Crystal record: CsNaMnO3 (Cmcm)

The starting structure is that of CsNaTiO3 (Cmcm), with Ti replaced by Mn.

Method
VASP relaxed the atoms and the lattice in PBE+U, with PBE PAW potentials (O, Na_pv, Mn_pv, Cs_sv), a 520 eV cutoff, Gaussian smearing of 0.05 eV, U = 3.9 eV on Mn d and 4×4×2 k-points along the computed cell's own vectors. r2SCAN was run once at that geometry, with no U, from the same starting spins. The spins are collinear and spin–orbit coupling is left out, so no moment has an orbital part. An atom's moment is the part within a sphere round it, so the atoms' moments needn't add up to the cell's. In a test, such moments on V to Ni lay typically 0.2 to 0.4 μB from measured ordered moments. In a test, a search of spin orders like the one below ended with antiparallel spins for three in four known antiferromagnets, and with parallel ones for seven in eight ferromagnets.

Computing times, on virtual CPUs of a shared Intel Xeon server
Method | k-points | Work | Runs | Total CPU time
PBE+U (VASP) | 4×4×2 | 1 cell of 24 atoms, relaxed | 9 | 3.2 h
r2SCAN (VASP) | 4×4×2 | 1 cell of 24 atoms, fixed geometry | 1 | 56 min
A total includes any relaxation, mostly from another method's geometry, and further runs for band edges, spin states, other properties or references, whose cells and meshes can differ.

The PBE+U formation energy is against the pure elements, each relaxed by the same method but with no U on Mn. It includes the fitted corrections of Wang et al. (2021) that the Materials Project uses: −0.687 eV for each O and −1.668 eV for each Mn. In a test on known compounds, such values lay typically 0.05 eV per atom from measured enthalpies, and over 0.18 in one case of ten. It doesn't show whether the crystal is stable against other compounds.

Structure
The crystal is orthorhombic (Cmcm). Its 24-atom cell in fractional coordinates:
a, b, c = 5.634, 6.365, 10.62 Å; α, β, γ = 93.71°, 90°, 90°
O 0.75 0.7056 0.0981
O 0.5 0.105 0.105
O 0 0.395 0.395
O 0 0.105 0.105
O 0.5 0.395 0.395
O 0.25 0.7944 0.4019
O 0.75 0.2056 0.5981
O 0.5 0.605 0.605
O 0 0.895 0.895
O 0 0.605 0.605
O 0.5 0.895 0.895
O 0.25 0.2944 0.9019
Na 0.75 0.367 0.211
Na 0.25 0.133 0.289
Na 0.75 0.867 0.711
Na 0.25 0.633 0.789
Mn 0.75 0.943 0.019
Mn 0.25 0.557 0.481
Mn 0.75 0.443 0.519
Mn 0.25 0.057 0.981
Cs 0.25 0.5971 0.1343
Cs 0.75 0.9029 0.3657
Cs 0.25 0.0971 0.6343
Cs 0.75 0.4029 0.8657

Spin moments in μB, in the same order of atoms:
PBE+U: 0.00 0.00 0.00 0.00 0.00 0.00 0.00 0.00 0.00 0.00 0.00 0.00 0.00 0.00 0.00 0.00 3.00 3.00 −3.00 −3.00 0.00 0.00 0.00 0.00
r2SCAN: 0.09 0.00 0.00 0.00 0.00 0.09 −0.09 0.00 0.00 0.00 0.00 −0.09 0.00 0.00 0.00 0.00 2.73 2.73 −2.73 −2.73 0.00 0.00 0.00 0.00

Results
Property | Method and value
Net spin moment of the 24-atom cell | PBE+U gives 0.00 μB, r2SCAN gives 0.00 μB
Formation energy | PBE+U gives −1.808 eV/atom
Volume | PBE+U gives 15.83 Å³ per atom

In PBE+U the state given has antiparallel spins that cancel, and a gap at the computed k-points. Its spins started with sizes of 5 μB on Mn. The cell was doubled to hold this order. The crystal was first relaxed from a start with parallel spins, and two other patterns of signs were then tried at that geometry. The lower lay 2 meV per atom of Mn below the first state, so it was relaxed in its turn and is the one given. The first had parallel spins, with a net moment of 12.00 μB for this cell. So small a difference leaves the true order open. The relaxation kept the symmetry of the atoms and their starting spins. Any distortions of under 0.02 Å were then averaged out.